Magnetic moments of Sr3YNiO6 (R-3c)

The starting structure is that of Sr3YRhO6 (R-3c), with Rh replaced by Ni.

Method
VASP relaxed the atoms and the lattice in PBE+U, with PBE PAW potentials (O, Ni_pv, Sr_sv, Y_sv), a 520 eV cutoff, Gaussian smearing of 0.05 eV, U = 6.2 eV on Ni d and 3×3×3 k-points along the computed cell's own vectors. r2SCAN was run once at that geometry, with no U, from the same starting spins. The spins are collinear and spin–orbit coupling is left out, so no moment has an orbital part. An atom's moment is the part within a sphere round it, so the atoms' moments needn't add up to the cell's. In a test, such moments on V to Ni lay typically 0.2 to 0.4 μB from measured ordered moments. In a test, a search of spin orders like the one below ended with antiparallel spins for three in four known antiferromagnets, and with parallel ones for seven in eight ferromagnets.

Computing times, on virtual CPUs of a shared server
Method | k-points | Work | Runs | Total CPU time
PBE+U (VASP) | 3×3×3 | 1 cell of 22 atoms, relaxed | 8 | 3.7 h
r2SCAN (VASP) | 3×3×3 | 1 cell of 22 atoms, fixed geometry | 1 | 19 min
A total includes any relaxation, mostly from another method's geometry, and further runs for band edges, spin states, other properties or references, whose cells and meshes can differ.

In a metal, r2SCAN tends to overstate moments. The PBE+U formation energy is against the pure elements, each relaxed by the same method but with no U on Ni. It includes the fitted corrections of Wang et al. (2021) that the Materials Project uses: −0.687 eV for each O and −2.541 eV for each Ni. In a test on known compounds, such values lay typically 0.05 eV per atom from measured enthalpies, and over 0.18 in one case of ten. It doesn't show whether the crystal is stable against other compounds.

Structure
The crystal is trigonal, R-3c (No. 167, hexagonal axes), with a = 9.836 Å, c = 11.323 Å. These and the sites are of the conventional cell, and the computed one has 22 atoms.

Element | Site | Position | Spin moment in PBE+U (μB) | Spin moment in r2SCAN (μB)
O | 36f | 0.1783, 0.1537, 0.1116 | −0.07 | −0.01
Ni | 6b | 0, 0, 0 | 1.50 | 1.04
Sr | 18e | 0, 0.6291, 1/4 | 0.00 | 0.00
Y | 6a | 0, 0, 1/4 | 0.01 | 0.00

Results
Net spin moment of the 22-atom cell: PBE+U gives 2.00 μB, r2SCAN gives 2.00 μB
Formation energy: PBE+U gives −2.846 eV/atom
Volume: PBE+U gives 14.37 Å³ per atom

In PBE+U the state given has parallel spins, and no gap or one of under 0.1 eV. Its spins started with sizes of 3 μB on Ni. The crystal was first relaxed from a start with parallel spins, and one other pattern of signs was then tried at that geometry. The first state is the one given. The other had antiparallel spins that cancel, and lay 16 meV per atom of Ni above it. An order that wasn't tried may lie lower. The relaxation kept the symmetry of the atoms and their starting spins. Any distortions of under 0.02 Å were then averaged out.